Relaxed structures: TlGeSbBr6

Films of TlGeSbBr6 with (11-20) faces were cut to different thicknesses. Each has the bulk's composition, and bare surfaces. The in-plane lattice was held at the bulk's, and all atoms relaxed.

The (11-20) surface of TlGeSbBr6 (P312), 3.6 Å film, relaxed in HSE06:
9
Lattice="7.4175 0 0 0 12.5503 0 0 0 15.6388" pbc="T T F"
Br 2.797 11.294 6.223
Br 6.141 9.479 6.254
Br 5.494 3.997 7.093
Ge 3.835 2.48 7.819
Tl 0.127 7.336 7.819
Sb 3.835 9.67 7.819
Br 2.177 3.997 8.546
Br 1.53 9.479 9.385
Br 4.873 11.294 9.416

The (11-20) surface of TlGeSbBr6 (P312), 3.6 Å film, relaxed in PBEsol:
9
Lattice="7.1269 0 0 0 12.3662 0 0 0 15.6388" pbc="T T F"
Br 2.653 11.31 6.224
Br 5.971 9.303 6.254
Br 5.389 3.844 7.197
Ge 3.685 2.319 7.819
Tl 0.122 7.123 7.819
Sb 3.685 9.659 7.819
Br 1.981 3.844 8.442
Br 1.399 9.303 9.385
Br 4.717 11.31 9.415

The (11-20) surface of TlGeSbBr6 (P312), 3.6 Å film, relaxed in r2SCAN:
9
Lattice="7.2597 0 0 0 12.4992 0 0 0 15.6388" pbc="T T F"
Br 6.048 9.432 6.212
Br 2.684 11.222 6.234
Br 5.427 4.023 7.128
Ge 3.754 2.506 7.819
Tl 0.124 7.288 7.819
Sb 3.754 9.597 7.819
Br 2.08 4.023 8.51
Br 1.46 9.432 9.426
Br 4.823 11.222 9.405

The (11-20) surface of TlGeSbBr6 (P312), 7.1 Å film, relaxed in HSE06:
18
Lattice="7.4175 0 0 0 12.5503 0 0 0 19.2068" pbc="T T F"
Br 6.302 3.493 6.487
Br 5.635 8.746 6.567
Br 5.699 12.444 6.884
Ge 4.534 2.203 7.624
Sb 4.067 10.531 7.824
Tl 7.155 6.322 8.008
Br 2.432 0.056 8.809
Br 2.295 4.118 9.22
Br 2.107 8.563 9.288
Br 5.564 2.288 9.919
Br 5.375 10.393 9.987
Br 5.239 6.331 10.398
Tl 0.515 0.047 11.198
Sb 3.604 4.256 11.383
Ge 3.137 8.478 11.583
Br 1.972 6.169 12.323
Br 2.035 2.47 12.64
Br 1.368 9.769 12.72

The (11-20) surface of TlGeSbBr6 (P312), 7.1 Å film, relaxed in PBEsol:
18
Lattice="7.1269 0 0 0 12.3662 0 0 0 19.2068" pbc="T T F"
Br 5.722 3.596 6.531
Br 5.412 8.59 6.638
Br 5.435 12.327 6.919
Ge 4.102 2.113 7.713
Tl 6.929 6.161 7.878
Sb 3.817 10.351 7.875
Br 2.118 0.028 8.834
Br 2.203 4.127 9.16
Br 2.094 8.354 9.234
Br 5.276 2.171 9.973
Br 5.167 10.31 10.047
Br 5.252 6.211 10.373
Sb 3.553 4.168 11.332
Tl 0.442 12.344 11.329
Ge 3.268 8.296 11.494
Br 1.935 6.144 12.288
Br 1.959 2.407 12.569
Br 1.648 9.779 12.675

The (11-20) surface of TlGeSbBr6 (P312), 7.1 Å film, relaxed in r2SCAN:
18
Lattice="7.2597 0 0 0 12.4992 0 0 0 19.2068" pbc="T T F"
Br 6.303 3.458 6.453
Br 5.438 8.656 6.592
Br 5.66 12.392 6.933
Ge 4.511 2.192 7.569
Sb 3.945 10.492 7.893
Tl 7.086 6.3 7.951
Br 2.378 0.102 8.925
Br 2.187 4.07 9.187
Br 1.992 8.584 9.315
Br 5.515 2.334 9.892
Br 5.32 10.32 10.02
Br 5.13 6.352 10.282
Tl 0.421 0.051 11.256
Sb 3.562 4.243 11.314
Ge 2.997 8.441 11.638
Br 1.847 6.142 12.273
Br 2.069 2.407 12.615
Br 1.205 9.707 12.754

The (11-20) surface of TlGeSbBr6 (P312), 10.7 Å film, relaxed in HSE06:
27
Lattice="7.4175 0 0 0 12.5503 0 0 0 22.7747" pbc="T T F"
Br 5.742 8.738 6.418
Br 5.795 3.718 6.475
Br 5.972 0.005 7.196
Tl 7.361 6.323 7.705
Ge 4.433 2.171 7.838
Sb 4.259 10.497 7.887
Br 2.564 8.414 8.929
Br 2.511 4.211 8.969
Br 2.82 12.326 9.406
Br 5.816 10.01 9.896
Br 5.796 2.564 10.013
Br 5.516 6.316 10.62
Tl 0.127 0.029 11.387
Sb 3.835 4.256 11.387
Ge 3.835 8.283 11.387
Br 2.155 6.316 12.154
Br 1.875 2.564 12.762
Br 1.855 10.01 12.878
Br 4.85 12.326 13.368
Br 5.16 4.211 13.805
Br 5.106 8.414 13.846
Ge 3.238 2.171 14.937
Sb 3.412 10.497 14.888
Tl 0.31 6.323 15.07
Br 1.699 0.005 15.579
Br 1.876 3.718 16.3
Br 1.928 8.738 16.357

The (11-20) surface of TlGeSbBr6 (P312), 10.7 Å film, relaxed in PBEsol:
27
Lattice="7.1269 0 0 0 12.3662 0 0 0 22.7747" pbc="T T F"
Br 5.524 8.57 6.514
Br 5.624 3.703 6.55
Br 5.885 0 7.301
Tl 7.07 6.165 7.85
Ge 4.273 2.116 7.924
Sb 4.123 10.353 7.973
Br 2.381 4.101 8.957
Br 2.367 8.336 8.987
Br 2.75 12.258 9.501
Br 5.676 9.822 10.005
Br 5.675 2.541 10.062
Br 5.379 6.224 10.635
Tl 0.122 0.017 11.387
Sb 3.685 4.168 11.387
Ge 3.685 8.197 11.387
Br 1.991 6.224 12.139
Br 1.695 2.541 12.713
Br 1.694 9.822 12.77
Br 4.62 12.258 13.274
Br 4.989 4.101 13.817
Br 5.003 8.336 13.788
Sb 3.247 10.353 14.802
Ge 3.098 2.116 14.851
Tl 0.3 6.165 14.925
Br 1.486 0 15.474
Br 1.747 3.703 16.224
Br 1.846 8.57 16.261

The (11-20) surface of TlGeSbBr6 (P312), 10.7 Å film, relaxed in r2SCAN:
27
Lattice="7.2597 0 0 0 12.4992 0 0 0 22.7747" pbc="T T F"
Br 5.674 8.702 6.393
Br 5.784 3.714 6.489
Br 6.075 0.035 7.312
Tl 7.239 6.302 7.821
Ge 4.476 2.136 7.855
Sb 4.277 10.463 7.936
Br 2.543 8.39 8.893
Br 2.427 4.176 8.964
Br 2.903 12.249 9.581
Br 5.883 9.872 9.898
Br 5.802 2.624 10.032
Br 5.435 6.326 10.658
Tl 0.124 0.007 11.387
Sb 3.754 4.221 11.387
Ge 3.754 8.288 11.387
Br 2.073 6.326 12.117
Br 1.705 2.624 12.743
Br 1.624 9.872 12.877
Br 4.604 12.249 13.194
Br 5.08 4.176 13.811
Br 4.965 8.39 13.882
Sb 3.23 10.463 14.838
Ge 3.032 2.136 14.92
Tl 0.269 6.302 14.953
Br 1.432 0.035 15.462
Br 1.724 3.714 16.286
Br 1.834 8.702 16.382

The (11-20) surface of TlGeSbBr6 (P312), 14.3 Å film, relaxed in HSE06:
36
Lattice="7.4175 0 0 0 12.5503 0 0 0 26.3427" pbc="T T F"
Br 6.038 3.588 6.276
Br 5.602 8.696 6.494
Br 5.649 12.478 6.718
Ge 4.421 2.16 7.477
Tl 7.287 6.272 7.727
Sb 4.027 10.497 7.725
Br 2.39 12.538 8.785
Br 2.539 4.318 9.002
Br 2.366 8.476 9.092
Br 5.633 2.253 9.732
Br 5.449 10.464 9.841
Br 5.706 6.265 10.424
Tl 0.531 0.032 11.223
Sb 3.948 4.225 11.176
Ge 3.659 8.389 11.389
Br 2.389 6.219 12.282
Br 2.228 2.455 12.44
Br 1.952 9.902 12.592
Br 5.719 3.627 13.751
Br 5.443 8.73 13.902
Br 5.281 12.494 14.06
Ge 4.011 2.114 14.953
Tl 7.139 6.308 15.119
Sb 3.723 10.501 15.167
Br 1.965 12.54 15.918
Br 2.222 4.188 16.502
Br 2.038 8.528 16.611
Br 5.305 2.2 17.251
Br 5.131 10.593 17.341
Br 5.281 6.263 17.558
Sb 3.644 4.222 18.617
Tl 0.384 12.548 18.615
Ge 3.249 8.435 18.866
Br 2.021 6.203 19.625
Br 2.068 2.421 19.849
Br 1.632 9.863 20.066

The (11-20) surface of TlGeSbBr6 (P312), 14.3 Å film, relaxed in PBEsol:
36
Lattice="7.1269 0 0 0 12.3662 0 0 0 26.3427" pbc="T T F"
Br 5.655 3.644 6.523
Br 5.46 8.571 6.707
Br 5.485 12.334 6.974
Ge 4.096 2.127 7.739
Tl 7.046 6.121 7.865
Sb 3.841 10.337 7.891
Br 2.178 0.015 8.913
Br 2.326 4.181 9.074
Br 2.182 8.319 9.148
Br 5.402 2.199 9.966
Br 5.206 10.3 10.087
Br 5.509 6.216 10.574
Sb 3.768 4.144 11.327
Tl 0.4 0.004 11.367
Ge 3.588 8.209 11.419
Br 2.188 6.153 12.416
Br 2.047 2.383 12.62
Br 1.878 9.857 12.68
Br 5.492 3.674 13.663
Br 5.324 8.566 13.723
Br 5.183 12.337 13.927
Ge 3.782 2.026 14.923
Tl 6.97 6.187 14.975
Sb 3.603 10.327 15.016
Br 1.861 0.033 15.769
Br 2.164 4.117 16.256
Br 1.968 8.382 16.376
Br 5.188 2.136 17.195
Br 5.044 10.364 17.268
Br 5.192 6.198 17.43
Sb 3.529 4.154 18.452
Tl 0.324 12.304 18.478
Ge 3.274 8.31 18.603
Br 1.885 6.151 19.369
Br 1.91 2.388 19.636
Br 1.715 9.827 19.82

The (11-20) surface of TlGeSbBr6 (P312), 14.3 Å film, relaxed in r2SCAN:
36
Lattice="7.2597 0 0 0 12.4992 0 0 0 26.3427" pbc="T T F"
Br 5.904 3.595 6.325
Br 5.466 8.65 6.578
Br 5.558 12.444 6.785
Ge 4.309 2.134 7.505
Tl 7.171 6.25 7.744
Sb 3.878 10.453 7.809
Br 2.253 12.49 8.891
Br 2.411 4.313 9.042
Br 2.226 8.437 9.12
Br 5.53 2.235 9.778
Br 5.333 10.428 9.924
Br 5.649 6.238 10.471
Sb 3.876 4.203 11.196
Tl 0.412 0.03 11.344
Ge 3.564 8.349 11.442
Br 2.309 6.203 12.367
Br 2.15 2.427 12.511
Br 1.841 9.863 12.635
Br 5.667 3.613 13.707
Br 5.358 8.677 13.831
Br 5.198 12.453 13.976
Ge 3.943 2.1 14.901
Tl 7.095 6.279 14.999
Sb 3.632 10.452 15.147
Br 1.859 12.487 15.871
Br 2.174 4.179 16.419
Br 1.977 8.485 16.565
Br 5.282 2.187 17.223
Br 5.096 10.563 17.301
Br 5.254 6.241 17.451
Sb 3.629 4.204 18.534
Tl 0.336 0.001 18.599
Ge 3.199 8.384 18.838
Br 1.949 6.194 19.557
Br 2.041 2.401 19.764
Br 1.604 9.844 20.018
